Relaxed structures from a DFT study of interstitial Si in As2Se3 (P21/c)

They can include metastable forms and reference structures, such as a clean host or a free molecule. Learned potentials proposed many of the starting structures, and made any amorphous part.

A periodic cell (As48Se72Si, charge +4), relaxed in r2SCAN+rVV10:
121
Lattice="0.1042 9.9959 12.0943 -0.1042 9.9959 -12.0943 -12.9675 9.9959 -0.0064" pbc="T T T"
Se -2.501 12.019 -10.626
Se -6.451 15.881 -10.276
As -11.361 17.978 -9.275
As -3.906 13.02 -8.906
Se -0.162 10.881 -7.959
Se -4.487 10.901 -7.903
Se -8.455 17.016 -7.588
Se -12.737 17.002 -7.503
Se -6.656 13.786 -7.242
Se -2.331 13.788 -7.232
As -1.687 11.692 -6.261
As -10.343 21.725 -6.276
As -5.975 11.748 -6.172
As -7.037 18.279 -6.071
As -11.294 18.237 -5.964
As -2.768 8.244 -5.929
Se -2.086 6.206 -4.858
Se -10.556 16.2 -4.884
Se -2.088 16.157 -4.859
Se -6.658 16.224 -4.791
Se -8.975 12.987 -4.605
Se -4.549 12.989 -4.593
Se -0.301 12.98 -4.634
Se -8.977 22.984 -4.637
Se -12.842 19.087 -4.273
Se -8.496 19.199 -4.329
Se -4.258 9.09 -4.199
Se -4.296 19.055 -4.241
As -8.818 16.997 -3.428
As -4.84 6.972 -3.197
As -0.495 7.003 -3.228
As -4.875 16.981 -3.193
As -0.529 16.953 -3.175
As -1.651 11.941 -2.953
As -10.532 22.093 -3.038
As -5.995 12.006 -2.877
As -10.353 12.012 -2.833
As -5.966 21.907 -2.85
Se -6.551 14.125 -1.867
Se -10.959 24.143 -1.862
Se -2.296 4.114 -1.825
Se -2.041 13.972 -1.778
Se -10.959 14.133 -1.849
Se -6.244 7.974 -1.476
Se -1.841 8.06 -1.467
Se -6.22 18.04 -1.48
Se -10.701 18.087 -1.456
Se -1.962 17.92 -1.449
Se -8.963 21.083 -1.362
Se -8.741 11.232 -1.199
Se -4.419 11.183 -1.222
Se -4.421 21.191 -1.158
Se -0.131 1.204 -1.138
Se -12.927 21.108 -1.108
As -3.751 13.203 -0.153
As -8.101 13.275 -0.159
As -3.795 3.265 -0.108
As -12.448 13.261 -0.122
As -8.225 23.124 -0.109
As -12.379 23.236 -0.105
Si -10.818 19.996 -0.01
As -4.846 6.732 0.101
As -0.417 6.867 0.103
As -9.233 16.753 0.092
As -4.891 16.784 0.149
As -9.162 26.725 0.109
As -0.541 16.715 0.152
Se -8.511 8.794 1.13
Se -8.685 18.878 1.097
Se -4.22 8.797 1.151
Se -4.221 18.805 1.215
Se -12.868 28.754 1.186
Se -11.027 12.028 1.446
Se -6.681 12.069 1.442
Se -12.652 18.903 1.354
Se -10.912 21.901 1.446
Se -2.422 11.949 1.475
Se -6.801 21.928 1.46
Se -1.874 6.025 1.838
Se -10.652 15.844 1.85
Se -6.6 16.018 1.772
Se -10.65 25.852 1.837
Se -2.089 15.862 1.86
As -6.928 8.023 2.774
As -2.677 8.08 2.844
As -2.646 17.981 2.87
As -6.999 18.054 2.938
As -11.078 17.894 3.026
As -12.464 13.015 3.151
As -8.112 13.038 3.17
As -3.767 13.008 3.188
As -8.143 22.987 3.223
As -12.786 22.987 3.413
Se -8.683 10.906 4.143
Se -4.346 10.933 4.234
Se -0.143 10.791 4.322
Se -8.765 20.899 4.261
Se -4.006 6.977 4.559
Se -12.631 17 4.625
Se -8.346 17.012 4.624
Se -4.089 16.998 4.588
Se -10.907 13.798 4.838
Se -1.986 13.765 4.785
Se -6.553 13.831 4.854
Se -11.05 23.787 4.87
As -5.914 11.79 5.909
As -10.314 21.75 5.95
As -1.603 11.71 6.063
As -2.624 8.202 6.178
As -6.956 18.296 6.25
As -11.266 18.26 6.264
Se -10.597 16.19 7.243
Se -6.311 16.201 7.223
Se -4.532 13.014 7.53
Se -0.187 12.974 7.58
Se -12.823 19.084 7.939
Se -8.478 19.109 7.95
As -9.04 16.975 8.928
As -1.61 11.972 9.313
Se -6.663 13.967 10.249
Se -10.477 17.962 10.633

A periodic cell (As48Se72Si), relaxed in r2SCAN+rVV10:
121
Lattice="0.1042 9.9959 12.0943 -0.1042 9.9959 -12.0943 -12.9675 9.9959 -0.0064" pbc="T T T"
Se -2.515 12.179 -10.61
Se -6.617 15.911 -10.252
As -11.566 18.006 -9.182
As -3.824 13.33 -8.889
Se -4.447 11.196 -7.986
Se -0.252 10.896 -7.865
Se -8.602 16.997 -7.491
Se -4.248 17.004 -7.512
Se -12.931 16.973 -7.449
Se -6.766 13.88 -7.227
Se -2.206 13.942 -7.212
As -6.025 11.845 -6.222
As -1.763 11.839 -6.169
As -10.408 21.691 -6.108
As -11.525 18.232 -5.881
As -7.184 18.217 -5.905
As -2.896 8.254 -5.843
Se -2.254 6.188 -4.819
Se -10.898 16.195 -4.792
Se -6.556 16.174 -4.823
Se -2.219 16.191 -4.833
Se -8.998 12.966 -4.568
Se -4.68 13.044 -4.565
Se -0.335 12.99 -4.528
Se -8.995 22.921 -4.526
Se -4.544 9.06 -4.293
Se -0.127 9.115 -4.214
Se -8.695 19.09 -4.192
Se -4.373 19.075 -4.186
As -5.043 6.959 -3.192
As -0.669 7.013 -3.163
As -9.29 16.993 -3.163
As -4.95 16.956 -3.191
As -0.635 16.994 -3.198
As -6.13 12.013 -2.86
As -10.322 11.824 -2.836
As -1.77 11.98 -2.83
As -10.383 21.92 -2.781
As -6.041 21.904 -2.788
Se -2.309 4.134 -1.868
Se -6.671 14.108 -1.786
Se -2.382 14.078 -1.807
Se -10.971 24.055 -1.82
Se -10.836 14.121 -1.737
Se -6.416 7.995 -1.46
Se -2.063 8.039 -1.45
Se -6.308 17.988 -1.423
Se -2.036 17.994 -1.449
Se -10.633 18.075 -1.425
Se -8.702 11.179 -1.18
Se -4.558 11.166 -1.207
Se -0.213 11.188 -1.154
Se -0.135 1.252 -1.132
Se -8.818 21.15 -1.092
Se -4.441 21.211 -1.109
As -3.832 3.322 -0.138
As -8.212 13.236 -0.07
As -3.909 13.185 -0.111
As -12.393 13.314 -0.113
As -12.503 23.225 -0.111
As -8.147 23.22 -0.089
As -5.003 6.773 0.129
As -0.629 6.823 0.13
As -0.636 16.729 0.116
As -9.276 16.755 0.108
As -4.846 16.765 0.097
As -9.409 26.736 0.172
Se -8.71 8.785 1.221
Se -4.355 8.82 1.193
Se -12.951 18.852 1.214
Se -8.373 18.67 1.336
Se -4.278 18.787 1.265
Se -0.168 18.779 1.296
Se -6.82 11.909 1.511
Se -11.062 11.984 1.495
Se -2.485 11.96 1.476
Se -11.11 22 1.49
Se -6.705 22.046 1.503
Se -6.276 15.614 1.745
Se -2.146 5.955 1.828
Se -2.159 15.82 1.832
Se -10.846 15.924 1.781
Se -10.895 25.889 1.911
Si -7.299 17.323 2.842
As -2.593 17.976 2.787
As -7.112 8.021 2.861
As -2.767 8.052 2.854
As -11.389 18.021 2.867
As -8.198 12.927 3.238
As -3.903 12.925 3.214
As -12.471 12.993 3.211
As -12.495 23.016 3.225
As -8.18 23.003 3.199
Se -4.428 10.813 4.247
Se -0.145 10.91 4.226
Se -8.738 20.876 4.201
Se -8.805 10.829 4.263
Se -8.723 16.435 4.402
As -5.905 18.556 4.352
Se -4.185 16.867 4.591
Se -12.779 17.013 4.59
Se -10.951 13.747 4.944
Se -6.606 13.695 4.905
Se -2.329 13.777 4.859
Se -10.901 23.789 4.872
As -10.263 21.724 5.928
As -5.949 11.654 5.964
As -1.631 11.762 5.965
As -7.505 17.713 6.106
As -2.748 8.237 6.185
As -11.406 18.297 6.194
Se -6.361 15.922 7.258
Se -10.711 16.323 7.336
Se -0.206 12.99 7.53
Se -4.542 12.88 7.554
Se -0.002 9.128 7.895
Se -8.991 19.588 8.094
As -9.289 17.422 9.007
As -1.594 11.992 9.286
Se -6.569 14.041 10.25
Se -10.793 18.037 10.829

A periodic cell (As48Se72Si, charge +1, atomic moments summing to 0.6 μB), relaxed in r2SCAN+rVV10:
121
Lattice="0.1042 9.9959 12.0943 -0.1042 9.9959 -12.0943 -12.9675 9.9959 -0.0064" pbc="T T T"
Se -2.527 12.213 -10.625
Se -6.614 15.927 -10.242
As -11.537 17.996 -9.204
As -3.798 13.408 -8.902
Se -4.412 11.269 -8.014
Se -0.248 10.903 -7.891
Se -12.91 16.969 -7.473
Se -8.592 17.015 -7.497
Se -6.779 13.894 -7.23
Se -2.166 13.967 -7.224
As -5.992 11.866 -6.249
As -1.75 11.853 -6.19
As -10.41 21.706 -6.149
As -2.901 8.253 -5.862
As -11.524 18.245 -5.897
As -7.175 18.237 -5.908
Se -2.266 6.183 -4.851
Se -10.878 16.205 -4.825
Se -6.536 16.194 -4.832
Se -2.229 16.21 -4.846
Se -8.988 12.971 -4.59
Se -4.656 13.055 -4.584
Se -0.315 12.993 -4.549
Se -9.007 22.924 -4.55
Se -4.558 9.053 -4.306
Se -0.142 9.109 -4.235
Se -8.69 19.103 -4.195
Se -4.376 19.1 -4.185
As -5.072 6.957 -3.196
As -0.68 7.002 -3.193
As -9.273 16.994 -3.188
As -4.937 16.974 -3.19
As -0.649 16.993 -3.201
As -10.383 11.953 -2.862
As -6.083 11.997 -2.892
As -1.757 11.985 -2.854
As -10.386 21.908 -2.803
As -6.059 21.933 -2.81
Se -2.327 4.147 -1.887
Se -10.933 14.081 -1.839
Se -6.666 14.08 -1.827
Se -2.365 14.084 -1.828
Se -10.973 24.036 -1.827
Se -6.429 7.99 -1.464
Se -2.074 8.021 -1.474
Se -10.636 18.037 -1.436
Se -6.308 17.995 -1.414
Se -2.051 17.99 -1.45
Se -0.196 1.222 -1.174
Se -8.79 11.151 -1.224
Se -4.527 11.162 -1.231
Se -0.214 11.177 -1.174
Se -8.809 21.148 -1.119
Se -4.458 21.23 -1.128
As -3.853 3.341 -0.155
As -8.177 13.18 -0.118
As -3.892 13.188 -0.136
As -12.467 13.255 -0.134
As -12.509 23.209 -0.12
As -8.17 23.219 -0.102
As -5.006 6.771 0.13
As -0.642 6.811 0.11
As -0.61 16.719 0.069
As -9.254 16.764 0.109
As -4.885 16.767 0.13
As -9.354 26.728 0.17
Se -8.705 8.793 1.204
Se -4.355 8.826 1.176
Se -12.954 18.843 1.181
Se -8.391 18.696 1.323
Se -4.264 18.779 1.303
Se -0.146 18.766 1.264
Se -11.09 11.969 1.443
Se -6.808 11.891 1.469
Se -2.488 11.962 1.462
Se -11.115 21.984 1.48
Se -6.71 22.064 1.493
Se -2.153 5.97 1.822
Se -6.35 15.62 1.773
Se -2.107 15.798 1.797
Se -10.8 15.932 1.806
Se -10.873 25.882 1.886
As -2.767 8.073 2.841
As -2.498 17.95 2.76
As -11.403 18.035 2.85
As -7.104 8.041 2.858
Si -7.331 17.368 2.857
As -8.2 12.927 3.193
As -3.909 12.944 3.187
As -12.473 12.997 3.178
As -12.51 23.001 3.205
As -8.183 23.016 3.189
As -5.756 18.637 4.131
Se -8.8 10.835 4.226
Se -4.453 10.843 4.229
Se -0.158 10.901 4.219
Se -8.741 20.885 4.19
Se -4.149 7.036 4.576
Se -8.725 16.651 4.551
Se -4.169 16.87 4.557
Se -12.805 17.019 4.563
Se -2.332 13.786 4.828
Se -6.636 13.721 4.868
Se -10.923 13.759 4.877
Se -10.921 23.768 4.865
As -5.972 11.692 5.945
As -1.657 11.769 5.94
As -10.265 21.722 5.916
As -7.347 17.958 6.125
As -2.755 8.263 6.181
As -11.412 18.23 6.193
Se -6.535 16.037 7.287
Se -10.847 16.18 7.295
Se -4.588 12.954 7.529
Se -0.242 13.003 7.508
Se 0.035 9.119 7.897
Se -8.762 19.135 8.012
As -9.293 17.013 8.971
As -1.653 12.008 9.245
Se -6.583 14.061 10.244
Se -10.696 17.979 10.73

A periodic cell (As24Se36Si, charge +2), relaxed in r2SCAN+rVV10:
61
Lattice="0 9.9959 0 0.1042 0 12.0943 12.9675 0 0.0064" pbc="T T T"
As 3.792 6.69 0.191
As 8.103 6.784 0.173
As 12.569 6.71 0.304
Se 8.803 8.864 1.129
Se 0.238 8.857 1.186
Se 4.21 8.829 1.289
Se 1.914 2.007 1.447
Se 6.275 2.089 1.447
Se 10.519 2.134 1.458
Se 10.965 5.945 1.946
Se 6.53 6.005 1.871
Se 2.302 5.944 1.971
As 1.954 8.24 2.719
As 10.33 8.092 2.816
As 5.984 8.123 2.883
As 4.807 3.053 3.145
As 9.169 3.307 3.122
As 0.479 3.002 3.151
Se 8.476 1.187 4.004
Se 4.295 0.906 4.138
Se 12.77 0.895 4.121
Se 4.645 7.06 4.627
Se 8.915 7.095 4.567
Se 0.315 6.995 4.721
Se 10.749 3.938 4.839
Se 2.034 3.716 4.861
Se 6.28 3.9 4.865
As 11.303 1.815 5.835
As 7.047 1.855 5.845
As 9.863 8.977 5.809
As 2.72 1.654 5.852
As 2.027 8.065 6.25
As 6.039 8.293 6.244
Si 11.761 7.672 6.34
Se 6.717 6.209 7.215
Se 2.504 5.993 7.28
Se 12.846 2.708 7.49
Se 4.112 2.825 7.491
Se 8.469 3.016 7.48
Se 11.141 5.858 7.498
Se 0.157 8.834 7.871
Se 4.439 9.01 7.953
Se 8.914 9.087 8.022
As 8.28 6.905 8.916
As 4.044 6.846 8.981
As 2.744 1.82 9.244
As 11.35 1.852 9.208
As 7.058 1.973 9.185
As 12.711 6.679 9.175
Se 2.138 3.955 10.19
Se 10.85 4.014 10.179
Se 6.449 4.087 10.177
Se 2.537 7.889 10.622
Se 6.865 7.985 10.607
Se 11.255 7.807 10.724
Se 12.887 1.077 10.912
Se 4.357 1.159 10.92
Se 8.608 1.22 10.89
As 0.588 3.149 11.899
As 4.956 3.246 11.912
As 9.265 3.29 11.891

A periodic cell (As24Se36Si, charge +2), relaxed in r2SCAN+rVV10:
61
Lattice="0 9.9959 0 0.1042 0 12.0943 12.9675 0 0.0064" pbc="T T T"
As 8.078 6.768 0.14
As 3.819 6.759 0.152
As 12.455 6.787 0.169
Se 8.709 8.811 1.203
Se 4.383 8.883 1.161
Se 0.098 8.82 1.364
Se 6.242 2.013 1.456
Se 10.588 1.989 1.48
Se 1.952 2.063 1.532
Se 6.469 5.947 1.812
Se 2.302 5.904 1.859
Se 10.949 5.958 1.88
As 6.008 8.029 2.894
As 10.271 8.057 2.889
As 1.749 7.954 2.991
As 4.849 3.047 3.187
As 9.207 3.038 3.191
As 0.36 3.06 3.291
Se 4.229 0.934 4.178
Se 8.613 0.933 4.204
Se 12.898 0.879 4.233
Se 4.61 7.023 4.59
Se 8.891 7.004 4.602
Se 0.295 6.986 4.653
Se 6.424 3.821 4.844
Se 2.003 3.846 4.859
Se 10.82 3.797 4.854
As 11.374 1.722 5.939
As 2.699 1.78 5.862
As 7.091 1.782 5.908
As 1.726 8.209 6.243
As 10.305 8.215 6.21
As 6.027 8.273 6.177
Se 2.426 6.141 7.244
Se 6.58 6.192 7.252
Se 10.966 6.166 7.261
Se 4.13 3.007 7.45
Se 8.506 2.999 7.509
Se 12.793 2.97 7.525
Se 0.198 9.05 7.93
Se 4.5 9.118 7.878
Se 8.785 9.063 7.915
As 4.074 6.933 8.805
As 12.538 6.936 8.923
As 8.193 6.951 8.916
As 2.676 2.04 9.107
As 7.125 1.945 9.22
As 11.402 1.957 9.223
Se 6.436 4.036 10.239
Se 10.928 4.042 10.298
Se 2.131 4.083 10.252
Se 2.483 7.917 10.573
Se 6.808 7.996 10.628
Se 4.339 1.157 10.725
Se 11.149 7.969 10.655
Se 13.022 1.097 10.949
Se 8.682 1.18 10.903
As 4.934 3.189 11.945
As 0.617 3.219 11.96
As 9.321 3.221 11.967
Si 2.291 9.99 12.084

A periodic cell (As24Se36Si, charge +2), relaxed in HSE06:
61
Lattice="0 9.9959 0 0.1042 0 12.0943 12.9675 0 0.0064" pbc="T T T"
As 3.639 6.806 0.075
As 7.99 6.748 0.159
Se 4.49 8.706 1.296
Se 12.649 8.88 1.269
Se 6.381 1.926 1.445
Se 2.016 1.962 1.403
Se 10.698 2.207 1.413
Se 8.547 8.768 1.488
Se 6.524 5.611 1.696
Se 10.912 5.908 1.738
Se 2.01 6.05 1.726
Si 5.594 7.38 2.792
As 10.642 7.993 2.812
As 1.466 8.108 2.809
As 4.945 2.916 3.135
As 0.673 3.002 3.132
As 9.424 3.337 3.14
As 7.424 8.653 3.688
Se 8.904 1.244 4.117
Se 4.352 0.841 4.171
Se 12.964 0.946 4.184
Se 8.835 6.852 4.528
Se 0.139 7.039 4.52
Se 4.35 6.742 4.604
Se 2.238 3.733 4.805
Se 6.439 3.767 4.818
Se 11.057 3.995 4.768
As 7.249 1.777 5.816
As 2.847 1.699 5.874
As 11.474 1.919 5.861
As 5.836 7.921 6.167
As 10.115 8.233 6.226
As 1.504 8.261 6.173
Se 10.808 6.186 7.22
Se 2.047 6.204 7.253
Se 6.425 5.965 7.372
Se 4.255 2.869 7.478
Se 8.551 2.945 7.492
Se 12.923 3.011 7.488
Se 4.379 8.971 7.763
Se 8.499 8.96 7.836
Se 12.882 9.113 7.791
As 12.363 7.021 8.849
As 3.686 6.933 8.861
As 8.054 6.851 8.918
As 2.878 1.887 9.213
As 7.206 1.882 9.216
As 11.503 2.013 9.182
Se 2.362 3.995 10.228
Se 6.579 3.96 10.223
Se 10.896 4.104 10.19
Se 10.962 8.021 10.568
Se 2.422 8.075 10.593
Se 6.715 7.923 10.666
Se 4.455 1.069 10.853
Se 8.803 1.169 10.887
Se 13.038 1.214 10.853
As 5.067 3.093 11.927
As 0.782 3.215 11.899
As 9.352 3.257 11.868
As 12.445 6.848 12.082

A periodic cell (As24Se36Si, charge +1, net moment 1 μB), relaxed in HSE06:
61
Lattice="0 9.9959 0 0.1042 0 12.0943 12.9675 0 0.0064" pbc="T T T"
As 3.643 6.76 0.13
As 8.038 6.763 0.138
Se 12.796 8.828 1.218
Se 4.496 8.684 1.313
Se 8.648 8.771 1.311
Se 6.389 1.939 1.429
Se 2.032 1.965 1.396
Se 10.707 2.199 1.403
Se 6.568 5.639 1.749
Se 10.896 5.878 1.71
Se 2.061 5.985 1.803
As 10.481 7.991 2.698
Si 5.607 7.402 2.848
As 1.487 8.068 2.838
As 4.966 2.926 3.126
As 0.686 3.003 3.125
As 9.443 3.34 3.129
As 7.263 8.687 3.963
Se 8.889 1.231 4.075
Se 4.368 0.84 4.151
Se 12.974 0.942 4.162
Se 8.804 6.93 4.497
Se 4.273 6.753 4.614
Se 0.145 7.039 4.557
Se 2.251 3.722 4.806
Se 6.452 3.796 4.804
Se 11.081 3.98 4.759
As 7.264 1.796 5.786
As 11.488 1.899 5.843
As 2.857 1.679 5.861
As 5.735 7.987 6.151
As 1.536 8.223 6.189
As 10.128 8.261 6.195
Se 10.768 6.214 7.216
Se 6.415 6.027 7.318
Se 2.048 6.178 7.296
Se 4.258 2.85 7.466
Se 8.561 2.969 7.467
Se 12.94 2.984 7.474
Se 8.465 8.976 7.774
Se 12.907 9.098 7.808
Se 4.236 9.018 7.883
As 12.354 7.014 8.849
As 8.015 6.891 8.897
As 3.658 6.955 8.92
As 2.897 1.855 9.209
As 7.207 1.91 9.188
As 11.52 1.997 9.171
Se 2.368 3.972 10.219
Se 6.575 3.983 10.211
Se 10.917 4.092 10.171
Se 10.996 7.999 10.609
Se 6.705 7.928 10.669
Se 2.341 7.998 10.69
Se 13.048 1.197 10.847
Se 4.484 1.075 10.85
Se 8.794 1.199 10.862
As 5.072 3.111 11.922
As 0.788 3.207 11.89
As 9.373 3.274 11.861
As 12.504 6.802 12.099

A periodic cell (As24Se36Si), relaxed in HSE06:
61
Lattice="0 9.9959 0 0.1042 0 12.0943 12.9675 0 0.0064" pbc="T T T"
As 12.466 6.757 0.026
As 8.08 6.736 0.095
As 3.591 6.73 0.173
Se 8.749 8.739 1.211
Se 12.844 8.784 1.231
Se 4.521 8.665 1.295
Se 2.041 1.968 1.399
Se 6.386 1.954 1.411
Se 10.691 2.187 1.391
Se 6.593 5.642 1.727
Se 10.91 5.829 1.708
Se 2.081 5.947 1.899
As 10.487 7.941 2.677
Si 5.655 7.411 2.837
As 1.506 8.049 2.894
As 0.687 3.002 3.122
As 4.972 2.952 3.107
As 9.431 3.334 3.122
Se 8.838 1.213 4.025
Se 4.38 0.859 4.128
Se 12.973 0.932 4.144
As 7.283 8.589 4.087
Se 8.87 6.861 4.468
Se 4.279 6.839 4.591
Se 0.159 7.04 4.602
Se 2.243 3.724 4.813
Se 6.454 3.806 4.796
Se 11.075 3.955 4.753
As 2.861 1.669 5.845
As 7.253 1.794 5.766
As 11.48 1.87 5.826
As 5.756 8.169 6.066
As 10.186 8.211 6.169
As 1.585 8.259 6.249
Se 6.352 6.167 7.243
Se 10.782 6.181 7.238
Se 2.052 6.203 7.337
Se 8.558 2.969 7.444
Se 4.241 2.831 7.466
Se 12.936 2.946 7.462
Se 8.51 8.986 7.716
Se 12.872 9.089 7.826
Se 3.889 9.202 8.02
As 7.979 6.914 8.834
As 12.383 6.991 8.859
As 3.588 7.116 8.987
As 2.883 1.818 9.211
As 7.198 1.917 9.167
As 11.53 1.968 9.177
Se 2.396 3.988 10.237
Se 6.56 3.991 10.186
Se 10.932 4.072 10.162
Se 11.036 7.949 10.641
Se 6.732 7.932 10.657
Se 4.507 1.075 10.829
Se 8.782 1.196 10.841
Se 2.192 7.957 10.838
Se 0.098 1.197 10.85
As 9.371 3.269 11.844
As 5.056 3.121 11.905
As 0.813 3.222 11.882

A periodic cell (As24Se36Si, charge +4), relaxed in HSE06:
61
Lattice="0 9.9959 0 0.1042 0 12.0943 12.9675 0 0.0064" pbc="T T T"
Si 2.149 9.994 0.021
As 3.705 6.759 0.105
As 8.031 6.772 0.183
As 12.541 6.88 0.157
Se 4.264 8.872 1.076
Se 8.655 8.808 1.228
Se 0.317 8.898 1.377
Se 2.072 1.899 1.46
Se 6.197 1.989 1.476
Se 10.556 1.983 1.51
Se 6.302 6.047 1.759
Se 2.311 5.85 1.864
Se 11.054 6.082 1.875
As 5.91 8.093 2.884
As 10.237 8.113 2.886
As 1.893 7.901 3.021
As 4.848 3.005 3.228
As 9.255 3.048 3.224
As 0.206 2.965 3.389
Se 4.237 0.921 4.246
Se 12.857 0.775 4.299
Se 8.676 0.987 4.268
Se 8.927 7.016 4.587
Se 4.586 7.056 4.589
Se 0.378 7.044 4.662
Se 11.059 3.743 4.791
Se 1.914 3.773 4.863
Se 6.42 3.809 4.861
As 2.651 1.733 5.879
As 7.098 1.792 5.926
As 11.391 1.662 5.999
As 6.006 8.327 6.136
As 10.306 8.195 6.218
As 1.783 8.254 6.26
Se 2.524 6.215 7.272
Se 10.983 6.18 7.285
Se 6.337 6.246 7.351
Se 4.057 2.942 7.477
Se 12.808 2.936 7.55
Se 8.476 2.969 7.561
Se 4.548 9.212 7.843
Se 8.724 9.001 7.874
Se 0.198 9.067 7.894
As 4.241 7.017 8.741
As 8.145 6.942 8.92
As 12.554 6.985 8.919
As 2.537 2.089 9.117
As 11.479 1.902 9.249
As 7.16 1.874 9.26
Se 6.345 3.906 10.269
Se 2.112 4.136 10.277
Se 11.093 3.941 10.384
Se 6.845 8.004 10.635
Se 11.201 8 10.669
Se 2.352 8.097 10.68
Se 4.103 1.094 10.768
Se 8.744 1.177 10.917
Se 0.161 1.123 11.063
As 4.858 3.111 11.988
As 0.711 3.239 12.036
As 9.367 3.213 11.964

A periodic cell (As24Se36Si, charge +3, net moment 1 μB), relaxed in HSE06:
61
Lattice="0 9.9959 0 0.1042 0 12.0943 12.9675 0 0.0064" pbc="T T T"
Si 2.154 9.99 0.02
As 3.74 6.782 0.154
As 8.049 6.772 0.178
As 12.496 6.833 0.165
Se 4.295 8.886 1.147
Se 8.677 8.807 1.224
Se 0.23 8.844 1.364
Se 2.008 2.001 1.516
Se 6.214 2.014 1.478
Se 10.576 2.008 1.5
Se 6.377 6.014 1.795
Se 2.298 5.863 1.87
Se 11 6.03 1.875
As 5.941 8.066 2.898
As 10.252 8.086 2.883
As 1.816 7.911 3.003
As 4.859 3.038 3.222
As 9.248 3.049 3.227
As 0.336 2.98 3.321
Se 4.24 0.948 4.22
Se 12.901 0.826 4.269
Se 8.655 0.973 4.253
Se 4.598 7.046 4.603
Se 8.912 7.036 4.595
Se 0.339 7.011 4.664
Se 10.946 3.765 4.831
Se 1.967 3.793 4.868
Se 6.431 3.812 4.87
As 2.691 1.758 5.886
As 7.094 1.782 5.921
As 11.397 1.698 5.955
As 10.306 8.206 6.221
As 6 8.292 6.183
As 1.742 8.231 6.253
Se 2.47 6.197 7.27
Se 6.441 6.226 7.317
Se 10.968 6.177 7.275
Se 12.797 2.944 7.538
Se 4.094 2.978 7.475
Se 8.487 2.951 7.55
Se 0.192 9.041 7.918
Se 8.741 9.012 7.888
Se 4.501 9.166 7.872
As 4.107 7.009 8.812
As 8.146 6.94 8.918
As 12.54 6.95 8.923
As 2.616 2.079 9.137
As 11.454 1.923 9.24
As 7.145 1.903 9.26
Se 6.398 3.956 10.272
Se 11.021 3.971 10.35
Se 2.132 4.128 10.268
Se 2.419 7.991 10.625
Se 6.823 7.981 10.646
Se 11.184 7.974 10.664
Se 4.199 1.147 10.777
Se 8.721 1.182 10.92
Se 0.133 1.102 10.991
As 0.69 3.207 11.982
As 4.9 3.159 11.982
As 9.348 3.216 11.97

A periodic cell (As24Se36Si, charge +2), relaxed in DD-RSH-CAM:
61
Lattice="0 9.9959 0 0.1042 0 12.0943 12.9675 0 0.0064" pbc="T T T"
As 3.639 6.808 0.074
As 7.99 6.749 0.159
Se 4.489 8.705 1.297
Se 12.65 8.88 1.27
Se 6.38 1.925 1.445
Se 2.014 1.961 1.403
Se 10.696 2.206 1.412
Se 8.546 8.768 1.491
Se 6.522 5.613 1.695
Se 10.911 5.91 1.738
Se 2.009 6.053 1.725
Si 5.594 7.381 2.793
As 10.643 7.994 2.813
As 1.464 8.109 2.81
As 4.947 2.917 3.134
As 0.674 3.003 3.132
As 9.426 3.338 3.14
As 7.424 8.655 3.693
Se 8.903 1.245 4.115
Se 4.352 0.843 4.17
Se 12.964 0.948 4.185
Se 8.837 6.855 4.528
Se 0.14 7.038 4.521
Se 4.35 6.739 4.603
Se 2.238 3.734 4.804
Se 6.439 3.768 4.817
Se 11.058 3.997 4.766
As 7.25 1.779 5.815
As 2.848 1.701 5.874
As 11.473 1.921 5.86
As 5.835 7.917 6.167
As 10.117 8.231 6.228
As 1.504 8.259 6.174
Se 10.809 6.185 7.221
Se 2.048 6.203 7.254
Se 6.425 5.963 7.373
Se 4.254 2.87 7.477
Se 8.55 2.946 7.492
Se 12.922 3.012 7.487
Se 4.38 8.969 7.761
Se 8.497 8.957 7.835
Se 12.882 9.111 7.792
As 12.362 7.021 8.85
As 3.686 6.932 8.861
As 8.053 6.851 8.919
As 2.879 1.886 9.213
As 7.207 1.881 9.216
As 11.505 2.012 9.181
Se 2.362 3.992 10.228
Se 6.58 3.957 10.223
Se 10.895 4.102 10.188
Se 10.963 8.023 10.568
Se 2.424 8.077 10.592
Se 6.716 7.925 10.666
Se 4.456 1.068 10.852
Se 8.804 1.167 10.887
Se 13.038 1.213 10.852
As 5.067 3.091 11.926
As 0.782 3.213 11.899
As 9.353 3.255 11.867
As 12.445 6.85 12.083

A periodic cell (As24Se36Si, charge +1, net moment 1 μB), relaxed in DD-RSH-CAM:
61
Lattice="0 9.9959 0 0.1042 0 12.0943 12.9675 0 0.0064" pbc="T T T"
As 3.642 6.762 0.13
As 8.037 6.766 0.141
Se 12.796 8.83 1.218
Se 4.494 8.684 1.314
Se 8.645 8.773 1.317
Se 6.388 1.938 1.428
Se 2.031 1.964 1.397
Se 10.706 2.199 1.403
Se 6.565 5.64 1.749
Se 10.897 5.88 1.71
Se 2.059 5.987 1.803
As 10.483 7.99 2.699
Si 5.605 7.402 2.848
As 1.485 8.068 2.839
As 4.968 2.927 3.125
As 0.687 3.003 3.125
As 9.445 3.342 3.129
As 7.265 8.686 3.966
Se 4.367 0.841 4.15
Se 8.888 1.234 4.074
Se 12.974 0.944 4.162
Se 8.805 6.931 4.497
Se 4.272 6.754 4.614
Se 0.145 7.038 4.558
Se 2.252 3.723 4.805
Se 6.452 3.798 4.804
Se 11.083 3.982 4.757
As 7.265 1.799 5.785
As 11.487 1.902 5.841
As 2.858 1.681 5.86
As 5.737 7.982 6.15
As 1.536 8.222 6.19
As 10.129 8.26 6.197
Se 10.767 6.213 7.218
Se 6.414 6.024 7.32
Se 2.047 6.176 7.297
Se 4.257 2.851 7.466
Se 8.561 2.97 7.467
Se 12.94 2.985 7.473
Se 8.463 8.974 7.773
Se 12.906 9.096 7.809
Se 4.236 9.016 7.88
As 8.012 6.891 8.898
As 3.657 6.955 8.919
As 12.353 7.014 8.851
As 2.899 1.854 9.209
As 7.208 1.908 9.188
As 11.522 1.997 9.17
Se 2.369 3.97 10.219
Se 6.575 3.98 10.21
Se 10.916 4.09 10.17
Se 10.997 8 10.611
Se 6.705 7.93 10.67
Se 2.342 8 10.689
Se 4.486 1.072 10.85
Se 13.049 1.196 10.846
Se 8.794 1.198 10.861
As 5.071 3.109 11.921
As 0.788 3.205 11.889
As 9.373 3.272 11.86
As 12.506 6.804 12.099
